Tetragonal CsLi2VO4 from first principles

This crystal was derived from KAg2VO4 (I-42m) by replacing Ag by Li, then replacing K by Cs.

How was it computed?
Structure relaxed by r2SCAN in our DFT code. Also run on that structure: the hybrid HSE06 (our DFT code) and the hybrid HSE12+SOC (our DFT code). Relaxed separately: PBEsol (our DFT code).

Computing times, on virtual CPUs of a shared AMD EPYC server
Method | k-points | One run
r2SCAN (our DFT code) | 6×6×6 | 32 s on 1 CPU
PBEsol (our DFT code) | 6×6×6 | 20 s on 1 CPU
MS2 (VASP) | 6×6×6 | not given
LMBJ (VASP) | 6×6×6 | not given
HSE12+SOC (our DFT code) | 4×4×4 | 3.7 min on 2 CPUs
HSE06 (our DFT code) | 4×4×4 | 55 s on 1 CPU
RPA@r2SCAN (VASP) | n/a | not given
HSE06+BSE (VASP) | 6×6×6 | not given
One run is the wall time to compute the 8-atom cell from scratch, at fixed geometry with those k-points, plus any analysis of its bands, orbitals and charges, which differs between methods. The time of a method with +BSE in its name includes its semilocal bands and screening, but not the run whose gap it borrows. The RPA's time for a cell covers about twenty starts of its program, on the primitive cell and several k-meshes, which count as one run.

A machine-learned potential finds that this structure, once disturbed, distorts and gains at least 124 meV per atom. HSE12 is a refit of the screened hybrid HSE06, with more exact exchange.

Where are the atoms?
The crystal is tetragonal, I-42m (No. 121), with a = 5.563 Å, c = 7.607 Å. Its sites are O 8i (0.173, 0.173, 0.361); Cs 2a (0, 0, 0); V 2b (0, 0, 1/2); Li 4d (0, 1/2, 1/4). V has 4 O at 1.72 Å.

What does the calculation predict?
Property | r2SCAN | HSE06 | PBEsol | HSE12+SOC
Band gap (eV) | 3.66 | 4.88 | 3.22 | 5.30
Formation energy (eV/atom) | −2.332 | n/a | −2.211 | n/a
Volume per atom (Å³) | 14.71 | n/a | 14.38 | n/a
Harmonic-mean electron mass (m_e) | 2.950 | n/a | 2.894 | n/a
Long-wavelength refractive index | 1.78 | n/a | 1.85 | n/a
Highest TO phonon at Γ (cm⁻¹) | 824 | n/a | 811 | n/a

In r2SCAN the gap is indirect; the valence edge is mainly O p; the conduction edge is mainly V d. LMBJ in the program VASP disagrees on the harmonic-mean electron mass, giving 4.706 m_e. Excitons were added by the Bethe-Salpeter equation (HSE06+BSE, in VASP), on PBEsol bands moved rigidly to the gap of HSE06. In tests, such excitons' binding energies lay up to 35% above those of published calculations. The ions are held still. In a polar crystal their screening weakens the real binding, at times severalfold if it is well under 1 eV. The equation's k-mesh and limited bands can put its refractive index 5% off, or 10% near the absorption edge. HSE06's gap is often 1 to 3 eV too narrow in a wide-gap crystal, and about 1 eV in a thin film, which puts the excitons too low by as much, and an index up to 15% too high. In HSE06+BSE, the lowest direct exciton's binding energy is 2.36 eV, the lowest bright exciton's energy is 3.51 eV and the mean refractive index at 589 nm is 1.88. The binding energy counts from the smallest direct gap, and that exciton is dark or weak.

What is known of its stability?
At 0 K, r2SCAN finds it unstable, with imaginary vibration at the zone centre (down to 77i cm⁻¹). The RPA's numerical error is about 5 meV per atom in a crystal with a clear gap and 15 in one without, or at times three times that, so it doesn't resolve smaller differences. In RPA@r2SCAN (VASP), at the r2SCAN geometry, this crystal's formation energy from the elements is −2.273 eV/atom.